Relaxed structures: LiH2N

The crystal structure of LiH2N was changed from I-4 to Fddd, P-421m, P42/ncm or P21/c. The composition was held, and the atoms and the lattice relaxed within each structure's symmetry.

LiH2N (I-4), relaxed in PBE+D3(BJ) (VASP):
{"group": "I-4", "cell": {"a": 4.853, "c": 10.107}, "sites": [["H", "8g", 0.0717, 0.8307, 0.3737], ["H", "8g", 0.1057, 0.232, 0.1941], ["Li", "2a", 0, 0, 0], ["Li", "2d", 0, 0.5, 0.75], ["Li", "4f", 0, 0.5, 0.5072], ["N", "8g", 0.236, 0.755, 0.8824]]}

LiH2N (I-4), relaxed in vdW-DF-C09 (SIESTA):
{"group": "I-4", "cell": {"a": 4.921, "c": 10.312}, "sites": [["H", "8g", 0.0689, 0.8295, 0.3727], ["H", "8g", 0.1031, 0.2339, 0.194], ["Li", "2a", 0, 0, 0], ["Li", "2d", 0, 0.5, 0.75], ["Li", "4f", 0, 0.5, 0.5074], ["N", "8g", 0.2367, 0.7557, 0.8826]]}

LiH2N (Fddd), relaxed in PBE+D3(BJ) (VASP):
{"group": "Fddd", "origin": 2, "cell": {"a": 6.626, "b": 6.894, "c": 10.345}, "sites": [["H", "32h", 0.0254, 0.2948, 0.1686], ["Li", "16g", 0.125, 0.125, 0.5063], ["N", "16f", 0.125, 0.3618, 0.625]]}

LiH2N (Fddd), relaxed in vdW-DF-C09 (SIESTA):
{"group": "Fddd", "origin": 2, "cell": {"a": 6.757, "b": 6.941, "c": 10.52}, "sites": [["H", "32h", 0.0262, 0.2902, 0.1689], ["Li", "16g", 0.125, 0.125, 0.5055], ["N", "16f", 0.125, 0.3637, 0.625]]}

LiH2N (P-421m), relaxed in PBE+D3(BJ) (VASP):
{"group": "P-42_1m", "cell": {"a": 3.58, "c": 4.349}, "sites": [["H", "4e", 0.155, 0.655, 0.6084], ["Li", "2a", 0, 0, 0], ["N", "2c", 0, 0.5, 0.7625]]}

LiH2N (P-421m), relaxed in vdW-DF-C09 (SIESTA):
{"group": "P-42_1m", "cell": {"a": 3.684, "c": 4.175}, "sites": [["H", "4e", 0.1531, 0.6531, 0.5874], ["Li", "2a", 0, 0, 0], ["N", "2c", 0, 0.5, 0.7535]]}

LiH2N (P42/ncm), relaxed in PBE+D3(BJ) (VASP):
{"group": "P4_2/ncm", "origin": 2, "cell": {"a": 3.564, "c": 8.768}, "sites": [["H", "8i", 0.0944, 0.0944, 0.8036], ["Li", "4a", 0.25, 0.75, 0], ["N", "4e", 0.25, 0.25, 0.38]]}

LiH2N (P42/ncm), relaxed in vdW-DF-C09 (SIESTA):
{"group": "P4_2/ncm", "origin": 2, "cell": {"a": 3.668, "c": 8.392}, "sites": [["H", "8i", 0.0963, 0.0963, 0.7922], ["Li", "4a", 0.25, 0.75, 0], ["N", "4e", 0.25, 0.25, 0.3749]]}

LiH2N (Pccn), relaxed in PBE+D3(BJ) (VASP):
{"group": "Pccn", "cell": {"a": 3.329, "b": 3.736, "c": 9.129}, "sites": [["H", "8e", 0.041, 0.6524, 0.3105], ["Li", "4c", 0.25, 0.25, 0.479], ["N", "4d", 0.25, 0.75, 0.3834]]}

LiH2N (Pccn), relaxed in vdW-DF-C09 (SIESTA):
{"group": "Pccn", "cell": {"a": 3.362, "b": 3.844, "c": 9.051}, "sites": [["H", "8e", 0.037, 0.1584, 0.6947], ["Li", "4d", 0.25, 0.75, 0.0248], ["N", "4c", 0.25, 0.25, 0.1188]]}
